Relaxed structures: ZnSe

A uniaxial stress strained ZnSe along [111]. Positive strain is tensile. The atoms and the rest of the lattice relaxed, so that the only stress is the imposed one.

ZnSe (F-43m), relaxed in PBE (SIESTA):
{"group": "F-43m", "cell": {"a": 5.794}, "sites": [["Se", "4c", 0.25, 0.25, 0.25], ["Zn", "4a", 0, 0, 0]]}

ZnSe (F-43m), -2% uniaxial strain along [111], relaxed in PBEsol (Quantum ESPRESSO):
{"group": "R3m", "cell": {"a": 4.002, "c": 9.556}, "sites": [["Se", "3a", 0, 0, 0.7484], ["Zn", "3a", 0, 0, 0.0016]]}

ZnSe (F-43m), -2% uniaxial strain along [111], relaxed in r2SCAN (VASP):
{"group": "R3m", "cell": {"a": 4.026, "c": 9.615}, "sites": [["Se", "3a", 0, 0, 0.7484], ["Zn", "3a", 0, 0, 0.0016]]}

ZnSe (F-43m), -2% uniaxial strain along [111], relaxed in PBE (SIESTA):
{"group": "R3m", "cell": {"a": 4.114, "c": 9.834}, "sites": [["Se", "3a", 0, 0, 0.2515], ["Zn", "3a", 0, 0, 0.9985]]}

ZnSe (F-43m), -1% uniaxial strain along [111], relaxed in PBEsol (Quantum ESPRESSO):
{"group": "R3m", "cell": {"a": 3.991, "c": 9.654}, "sites": [["Se", "3a", 0, 0, 0.7492], ["Zn", "3a", 0, 0, 0.0008]]}

ZnSe (F-43m), -1% uniaxial strain along [111], relaxed in r2SCAN (VASP):
{"group": "R3m", "cell": {"a": 4.016, "c": 9.713}, "sites": [["Se", "3a", 0, 0, 0.7492], ["Zn", "3a", 0, 0, 0.0008]]}

ZnSe (F-43m), -1% uniaxial strain along [111], relaxed in PBE (SIESTA):
{"group": "R3m", "cell": {"a": 4.106, "c": 9.934}, "sites": [["Se", "3a", 0, 0, 0.7492], ["Zn", "3a", 0, 0, 0.0008]]}

ZnSe (F-43m), +1% uniaxial strain along [111], relaxed in PBEsol (Quantum ESPRESSO):
{"group": "R3m", "cell": {"a": 3.971, "c": 9.849}, "sites": [["Se", "3a", 0, 0, 0.7507], ["Zn", "3a", 0, 0, 0.9993]]}

ZnSe (F-43m), +1% uniaxial strain along [111], relaxed in r2SCAN (VASP):
{"group": "R3m", "cell": {"a": 3.995, "c": 9.909}, "sites": [["Se", "3a", 0, 0, 0.7508], ["Zn", "3a", 0, 0, 0.9992]]}

ZnSe (F-43m), +1% uniaxial strain along [111], relaxed in PBE (SIESTA):
{"group": "R3m", "cell": {"a": 4.086, "c": 10.135}, "sites": [["Se", "3a", 0, 0, 0.7507], ["Zn", "3a", 0, 0, 0.9993]]}

ZnSe (F-43m), +2% uniaxial strain along [111], relaxed in PBEsol (Quantum ESPRESSO):
{"group": "R3m", "cell": {"a": 3.962, "c": 9.946}, "sites": [["Se", "3a", 0, 0, 0.7514], ["Zn", "3a", 0, 0, 0.9986]]}

ZnSe (F-43m), +2% uniaxial strain along [111], relaxed in r2SCAN (VASP):
{"group": "R3m", "cell": {"a": 3.986, "c": 10.007}, "sites": [["Se", "3a", 0, 0, 0.7514], ["Zn", "3a", 0, 0, 0.9986]]}

ZnSe (F-43m), +2% uniaxial strain along [111], relaxed in PBE (SIESTA):
{"group": "R3m", "cell": {"a": 4.076, "c": 10.235}, "sites": [["Se", "3a", 0, 0, 0.2487], ["Zn", "3a", 0, 0, 0.0013]]}

ZnSe (F-43m), +2% uniaxial strain along [111], other dimensions held, relaxed in PBEsol (Quantum ESPRESSO):
{"group": "R3m", "cell": {"a": 3.981, "c": 9.946}, "sites": [["Se", "3a", 0, 0, 0.7511], ["Zn", "3a", 0, 0, 0.9989]]}

ZnSe (F-43m), +2% uniaxial strain along [111], other dimensions held, relaxed in r2SCAN (VASP):
{"group": "R3m", "cell": {"a": 4.005, "c": 10.007}, "sites": [["Se", "3a", 0, 0, 0.7511], ["Zn", "3a", 0, 0, 0.9989]]}

ZnSe (F-43m), +2% uniaxial strain along [111], other dimensions held, relaxed in PBE (SIESTA):
{"group": "R3m", "cell": {"a": 4.097, "c": 10.235}, "sites": [["Se", "3a", 0, 0, 0.751], ["Zn", "3a", 0, 0, 0.999]]}
